Relaxed structures: BaPbHgO2Br2

One point defect at a time was put into BaPbHgO2Br2: O vacancy (4-fold site); Pb vacancy; Br-on-Pb antisite. The perfect cell has 28 atoms. Its lattice was held, and the atoms relaxed.

A neutral O vacancy (4-fold site) in BaPbHgO2Br2 (Cm), 28-atom cell, relaxed in HSE06:
27
Lattice="0 -8.3218 0 4.3756 4.1609 -7.2009 7.6658 4.1609 7.0631" pbc="T T T"
Br 4.029 -2.016 -4.602
Br 4.029 2.016 -4.602
Pb 6.516 4.161 -3.548
Pb 6.563 0 -3.395
O 7.292 -2.208 -2.428
O 7.292 2.208 -2.428
Hg 9.291 2.165 -2.083
Hg 9.291 6.157 -2.083
Hg 3.771 -4.161 -2.013
Hg 3.33 0 -1.94
O 5.307 0 -1.502
Ba 0.101 -4.161 -0.102
Ba 6.019 -2.045 -0.035
Ba 6.019 2.045 -0.035
Br 8.62 0 0.314
Br 8.588 4.161 0.385
Br 2.693 -6.276 0.505
Br 2.693 -2.046 0.505
Br 5.506 -4.161 2.576
Br 5.629 0 2.573
Pb 8.323 -1.971 3.75
Pb 8.323 1.971 3.75
O 9.099 0 4.685
O 9.04 4.161 4.72
O 6.885 -2.05 5.544
O 6.885 2.05 5.544
Ba 7.629 -4.161 6.95

A neutral O vacancy (4-fold site) in BaPbHgO2Br2 (Cm), 28-atom cell, relaxed in PBEsol:
27
Lattice="0 -8.2236 0 4.3071 4.1118 -6.9737 7.5961 4.1118 6.8711" pbc="T T T"
Br 3.917 -1.989 -4.412
Br 3.917 1.989 -4.412
Pb 6.444 4.112 -3.519
Pb 6.502 0 -3.374
O 7.19 -2.166 -2.367
O 7.19 2.166 -2.367
O 1.447 -4.112 -2.332
Hg 9.185 2.132 -1.993
Hg 9.185 6.091 -1.993
Hg 3.76 -4.112 -1.921
Hg 3.296 0 -1.872
O 5.265 0 -1.42
Ba 0.104 -4.112 -0.097
Ba 5.943 -2.035 -0.018
Ba 5.943 2.035 -0.018
Br 8.517 0 0.393
Br 8.509 4.112 0.449
Br 2.655 -6.209 0.566
Br 2.655 -2.015 0.566
Br 5.517 0 2.537
Br 5.417 -4.112 2.563
Pb 8.262 -1.954 3.563
Pb 8.262 1.954 3.563
O 8.94 4.112 4.555
O 6.845 -2.032 5.412
O 6.845 2.032 5.412
Ba 7.55 -4.112 6.781

A neutral O vacancy (4-fold site) in BaPbHgO2Br2 (Cm), 28-atom cell, relaxed in r2SCAN:
27
Lattice="0 -8.3073 0 4.3748 4.1536 -7.1421 7.6429 4.1536 6.9923" pbc="T T T"
Br 3.979 -2.016 -4.543
Br 3.979 2.016 -4.543
Pb 6.523 4.154 -3.57
Pb 6.56 0 -3.409
O 1.451 -4.154 -2.369
O 7.272 -2.198 -2.432
O 7.272 2.198 -2.432
Hg 9.28 2.157 -2.083
Hg 9.28 6.15 -2.083
Hg 3.8 -4.154 -1.987
Hg 3.332 0 -1.938
O 5.315 0 -1.493
Ba 0.1 -4.154 -0.089
Ba 6.004 -2.053 -0.034
Ba 6.004 2.053 -0.034
Br 8.606 0 0.327
Br 8.595 4.154 0.393
Br 2.681 -6.269 0.532
Br 2.681 -2.039 0.532
Br 5.482 -4.154 2.585
Br 5.568 0 2.558
Pb 8.315 -1.967 3.668
Pb 8.315 1.967 3.668
O 9.011 4.154 4.645
O 6.883 -2.049 5.485
O 6.883 2.049 5.485
Ba 7.601 -4.154 6.897

A neutral O vacancy (4-fold site) in BaPbHgO2Br2 (Cm), 28-atom cell, relaxed in r2SCAN+rVV10:
27
Lattice="0 -8.235 0 4.3538 4.1175 -7.0298 7.5995 4.1175 6.8782" pbc="T T T"
Br 3.921 -1.997 -4.46
Br 3.921 1.997 -4.46
Pb 6.486 4.117 -3.554
Pb 6.531 0 -3.395
O 7.228 -2.177 -2.41
O 7.228 2.177 -2.41
O 1.46 -4.117 -2.35
Hg 9.234 2.138 -2.052
Hg 9.234 6.097 -2.052
Hg 3.787 -4.117 -1.941
Hg 3.317 0 -1.911
O 5.296 0 -1.467
Ba 0.108 -4.117 -0.083
Ba 5.977 -2.045 -0.032
Ba 5.977 2.045 -0.032
Br 8.57 0 0.349
Br 8.574 4.117 0.418
Br 2.671 -6.217 0.559
Br 2.671 -2.018 0.559
Br 5.505 0 2.524
Br 5.442 -4.117 2.568
Pb 8.273 -1.954 3.561
Pb 8.273 1.954 3.561
O 8.957 4.117 4.543
O 6.856 -2.031 5.395
O 6.856 2.031 5.395
Ba 7.56 -4.117 6.796

A neutral Pb vacancy in BaPbHgO2Br2 (Cm), 28-atom cell, relaxed in HSE06:
27
Lattice="0 -8.3218 0 4.3756 4.1609 -7.2009 7.6658 4.1609 7.0631" pbc="T T T"
Br 4.48 -1.807 -4.362
Br 4.48 1.807 -4.362
Pb 6.314 0 -3.211
O 7.345 -1.648 -2.507
O 7.345 1.648 -2.507
Hg 9.314 1.874 -2.18
Hg 9.314 6.448 -2.18
Hg 3.321 -4.161 -1.9
Hg 3.152 0 -1.905
O 5.129 0 -1.464
O 5.148 -4.161 -1.172
Ba 6.012 -2.145 -0.123
Ba 6.012 2.145 -0.123
Br 8.723 4.161 0.153
Br 2.607 -6.278 0.371
Br 2.607 -2.044 0.371
Br 8.868 0 0.529
Br 5.744 -4.161 2.564
Br 5.776 0 2.675
Pb 8.197 -2.04 3.649
Pb 8.197 2.04 3.649
O 9.038 0 4.595
O 8.889 4.161 4.637
O 6.891 -2.086 5.499
O 6.891 2.086 5.499
Ba 7.645 0 6.883
Ba 7.698 4.161 6.983

A neutral Pb vacancy in BaPbHgO2Br2 (Cm), 28-atom cell, relaxed in PBEsol:
27
Lattice="0 -8.2236 0 4.3071 4.1118 -6.9737 7.5961 4.1118 6.8711" pbc="T T T"
Ba 4.348 4.112 -6.904
Br 4.013 -1.866 -4.275
Br 4.013 1.866 -4.275
Pb 6.335 0 -3.364
O 7.275 -1.686 -2.465
O 7.275 1.686 -2.465
Hg 9.229 1.868 -2.08
Hg 9.229 6.356 -2.08
Hg 3.302 -4.112 -1.862
Hg 3.166 0 -1.845
O 5.136 0 -1.515
O 5.137 -4.112 -1.167
Ba 5.984 -2.079 -0.144
Ba 5.984 2.079 -0.144
Br 8.607 4.112 0.18
Br 8.721 0 0.534
Br 2.602 -6.128 0.573
Br 2.602 -2.096 0.573
Br 5.755 -4.112 2.502
Br 5.77 0 2.644
Pb 8.17 -2.035 3.511
Pb 8.17 2.035 3.511
O 8.946 0 4.478
O 8.822 4.112 4.601
O 6.871 -2.086 5.395
O 6.871 2.086 5.395
Ba 7.565 0 6.753

A neutral Pb vacancy in BaPbHgO2Br2 (Cm), 28-atom cell, relaxed in r2SCAN:
27
Lattice="0 -8.3073 0 4.3748 4.1536 -7.1421 7.6429 4.1536 6.9923" pbc="T T T"
Br 4.307 -1.856 -4.353
Br 4.307 1.856 -4.353
Pb 6.344 0 -3.304
O 7.336 -1.678 -2.529
O 7.336 1.678 -2.529
Hg 9.31 1.875 -2.173
Hg 9.31 6.433 -2.173
Hg 3.333 -4.154 -1.917
Hg 3.168 0 -1.901
O 5.153 0 -1.515
O 5.174 -4.154 -1.212
Ba 6.018 -2.123 -0.137
Ba 6.018 2.123 -0.137
Ba 0.048 0 0.019
Br 8.707 4.154 0.145
Br 2.638 -6.234 0.451
Br 2.638 -2.074 0.451
Br 8.823 0 0.511
Br 5.72 -4.154 2.533
Br 5.751 0 2.67
Pb 8.195 -2.047 3.601
Pb 8.195 2.047 3.601
O 9.009 0 4.543
O 8.867 4.154 4.632
O 6.892 -2.096 5.464
O 6.892 2.096 5.464
Ba 7.631 0 6.85

A neutral Pb vacancy in BaPbHgO2Br2 (Cm), 28-atom cell, relaxed in r2SCAN+rVV10:
27
Lattice="0 -8.235 0 4.3538 4.1175 -7.0298 7.5995 4.1175 6.8782" pbc="T T T"
Ba 4.409 4.117 -6.965
Br 4.18 -1.864 -4.291
Br 4.18 1.864 -4.291
Pb 6.334 0 -3.337
O 7.293 -1.686 -2.53
O 7.293 1.686 -2.53
Hg 9.261 1.873 -2.152
Hg 9.261 6.362 -2.152
Hg 3.326 -4.117 -1.905
Hg 3.169 0 -1.86
O 5.152 0 -1.522
O 5.171 -4.117 -1.222
Ba 6.008 -2.093 -0.14
Ba 6.008 2.093 -0.14
Br 8.672 4.117 0.185
Br 2.648 -6.153 0.538
Br 2.648 -2.082 0.538
Br 8.767 0 0.506
Br 5.674 -4.117 2.492
Br 5.692 0 2.629
Pb 8.161 -2.04 3.51
Pb 8.161 2.04 3.51
O 8.96 0 4.454
O 8.827 4.117 4.572
O 6.864 -2.084 5.379
O 6.864 2.084 5.379
Ba 7.593 0 6.753

A neutral Br-on-Pb antisite in BaPbHgO2Br2 (Cm), 28-atom cell, spin-polarized, relaxed in HSE06:
28
Lattice="0 -8.3218 0 4.3756 4.1609 -7.2009 7.6658 4.1609 7.0631" pbc="T T T"
Br 3.996 -2 -4.535
Br 3.996 2 -4.535
Pb 6.403 0 -3.564
Br 7.12 4.161 -2.775
O 7.328 -2.119 -2.559
O 7.328 2.119 -2.559
Hg 3.298 -4.161 -2.061
Hg 9.327 2.039 -2.134
Hg 9.327 6.283 -2.134
Hg 3.313 0 -1.973
O 5.3 0 -1.586
O 5.155 -4.161 -1.286
Ba 6.042 -2.044 -0.082
Ba 6.042 2.044 -0.082
Ba 0.053 0 0.01
Br 8.708 0 0.236
Br 2.659 -6.196 0.384
Br 2.659 -2.126 0.384
Br 8.683 4.161 0.467
Br 5.603 -4.161 2.619
Br 5.812 0 2.572
Pb 8.241 -2.115 3.678
Pb 8.241 2.115 3.678
O 9.005 0 4.572
O 9.006 4.161 4.71
O 6.909 -2.108 5.538
O 6.909 2.108 5.538
Ba 7.62 0 6.947

A neutral Br-on-Pb antisite in BaPbHgO2Br2 (Cm), 28-atom cell, spin-polarized, relaxed in PBEsol:
28
Lattice="0 -8.2236 0 4.3071 4.1118 -6.9737 7.5961 4.1118 6.8711" pbc="T T T"
Br 3.873 -1.974 -4.358
Br 3.873 1.974 -4.358
Pb 6.334 0 -3.568
Br 7.065 4.112 -2.778
O 7.238 -2.067 -2.529
O 7.238 2.067 -2.529
Hg 9.227 1.985 -2.034
Hg 9.227 6.238 -2.034
Hg 3.26 -4.112 -1.95
Hg 3.288 0 -1.895
O 5.273 0 -1.521
O 5.114 -4.112 -1.22
Ba 5.959 -2.03 -0.068
Ba 5.959 2.03 -0.068
Ba 0.062 0 0.049
Br 8.604 0 0.334
Br 2.621 -6.125 0.472
Br 2.621 -2.099 0.472
Br 8.571 4.112 0.473
Br 5.515 -4.112 2.575
Br 5.718 0 2.572
Pb 8.179 -2.092 3.5
Pb 8.179 2.092 3.5
O 8.906 0 4.432
O 8.915 4.112 4.571
O 6.873 -2.102 5.419
O 6.873 2.102 5.419
Ba 7.548 0 6.76

A neutral Br-on-Pb antisite in BaPbHgO2Br2 (Cm), 28-atom cell, spin-polarized, relaxed in r2SCAN:
28
Lattice="0 -8.3073 0 4.3748 4.1536 -7.1421 7.6429 4.1536 6.9923" pbc="T T T"
Br 3.958 -2.011 -4.474
Br 3.958 2.011 -4.474
Pb 6.407 0 -3.597
Br 7.107 4.154 -2.823
O 7.313 -2.086 -2.58
O 7.313 2.086 -2.58
Hg 9.319 2.024 -2.131
Hg 9.319 6.283 -2.131
Hg 3.283 -4.154 -2.033
Hg 3.32 0 -1.967
O 5.316 0 -1.591
O 5.137 -4.154 -1.265
Ba 6.032 -2.044 -0.086
Ba 6.032 2.044 -0.086
Ba 0.064 0 0.044
Br 8.703 0 0.267
Br 2.661 -6.191 0.427
Br 2.661 -2.116 0.427
Br 8.673 4.154 0.448
Br 5.563 -4.154 2.592
Br 5.77 0 2.573
Pb 8.227 -2.114 3.602
Pb 8.227 2.114 3.602
O 8.963 0 4.513
O 8.981 4.154 4.65
O 6.907 -2.113 5.488
O 6.907 2.113 5.488
Ba 7.599 0 6.893

A neutral Br-on-Pb antisite in BaPbHgO2Br2 (Cm), 28-atom cell, spin-polarized, relaxed in r2SCAN+rVV10:
28
Lattice="0 -8.235 0 4.3538 4.1175 -7.0298 7.5995 4.1175 6.8782" pbc="T T T"
Br 3.908 -2.009 -4.389
Br 3.908 2.009 -4.389
Pb 6.383 0 -3.588
Br 7.057 4.117 -2.817
O 7.266 -2.057 -2.565
O 7.266 2.057 -2.565
Hg 9.268 2.001 -2.099
Hg 9.268 6.234 -2.099
Hg 3.266 -4.117 -2.004
Hg 3.311 0 -1.934
O 5.304 0 -1.568
O 5.122 -4.117 -1.249
Ba 6.01 -2.022 -0.078
Ba 6.01 2.022 -0.078
Ba 0.076 0 0.057
Br 8.671 0 0.309
Br 8.636 4.117 0.442
Br 2.661 -6.141 0.462
Br 2.661 -2.094 0.462
Br 5.508 -4.117 2.549
Br 5.71 0 2.554
Pb 8.181 -2.097 3.501
Pb 8.181 2.097 3.501
O 8.905 0 4.424
O 8.933 4.117 4.556
O 6.876 -2.1 5.401
O 6.876 2.1 5.401
Ba 7.565 0 6.788
